Relaxed structures: Al3As2Sb

Biaxial strain was applied to Al3As2Sb in the (110) plane. Positive strain is tensile. Indices refer to the conventional cell of the ordered crystal (I-4m2). The atoms and the rest of the lattice relaxed, so that the only stress is the imposed one.

Al3As2Sb (I-4m2), +0.75% biaxial strain in the (110) plane, relaxed in r2SCAN (VASP):
{"group": "F222", "cell": {"a": 5.808, "b": 5.894, "c": 17.644}, "sites": [["Al", "4a", 0, 0, 0], ["Al", "8g", 0, 0, 0.3423], ["As", "8h", 0.25, 0.25, 0.0787], ["Sb", "4d", 0.25, 0.25, 0.75]]}

Al3As2Sb (I-4m2), +0.75% biaxial strain in the (110) plane, relaxed in PBEsol (Quantum ESPRESSO):
{"group": "F222", "cell": {"a": 5.801, "b": 5.888, "c": 17.6}, "sites": [["Al", "4a", 0, 0, 0], ["Al", "8g", 0, 0, 0.3419], ["As", "8h", 0.25, 0.25, 0.0789], ["Sb", "4d", 0.25, 0.25, 0.75]]}

Al3As2Sb (I-4m2), +1.5% biaxial strain in the (110) plane, relaxed in r2SCAN (VASP):
{"group": "F222", "cell": {"a": 5.766, "b": 5.937, "c": 17.775}, "sites": [["Al", "4a", 0, 0, 0], ["Al", "8g", 0, 0, 0.3422], ["As", "8h", 0.25, 0.25, 0.0787], ["Sb", "4d", 0.25, 0.25, 0.75]]}

Al3As2Sb (I-4m2), +1.5% biaxial strain in the (110) plane, relaxed in PBEsol (Quantum ESPRESSO):
{"group": "F222", "cell": {"a": 5.756, "b": 5.932, "c": 17.731}, "sites": [["Al", "4a", 0, 0, 0], ["Al", "8g", 0, 0, 0.3419], ["As", "8h", 0.25, 0.25, 0.0789], ["Sb", "4d", 0.25, 0.25, 0.75]]}

Al3As2Sb (I-4m2), +2.25% biaxial strain in the (110) plane, relaxed in r2SCAN (VASP):
{"group": "F222", "cell": {"a": 5.723, "b": 5.981, "c": 17.906}, "sites": [["Al", "4a", 0, 0, 0], ["Al", "8g", 0, 0, 0.3421], ["As", "8h", 0.25, 0.25, 0.0788], ["Sb", "4d", 0.25, 0.25, 0.75]]}

Al3As2Sb (I-4m2), +2.25% biaxial strain in the (110) plane, relaxed in PBEsol (Quantum ESPRESSO):
{"group": "F222", "cell": {"a": 5.711, "b": 5.976, "c": 17.862}, "sites": [["Al", "4a", 0, 0, 0], ["Al", "8g", 0, 0, 0.3418], ["As", "8h", 0.25, 0.25, 0.079], ["Sb", "4d", 0.25, 0.25, 0.75]]}

Al3As2Sb (I-4m2), +2.25% biaxial strain in the (110) plane, other dimensions held, relaxed in r2SCAN (VASP):
{"group": "F222", "cell": {"a": 5.85, "b": 5.981, "c": 17.906}, "sites": [["Al", "4a", 0, 0, 0], ["Al", "8g", 0, 0, 0.342], ["As", "8h", 0.25, 0.25, 0.0788], ["Sb", "4d", 0.25, 0.25, 0.75]]}

Al3As2Sb (I-4m2), +2.25% biaxial strain in the (110) plane, other dimensions held, relaxed in PBEsol (Quantum ESPRESSO):
{"group": "F222", "cell": {"a": 5.845, "b": 5.976, "c": 17.862}, "sites": [["Al", "4a", 0, 0, 0], ["Al", "8g", 0, 0, 0.3417], ["As", "8h", 0.25, 0.25, 0.079], ["Sb", "4d", 0.25, 0.25, 0.75]]}
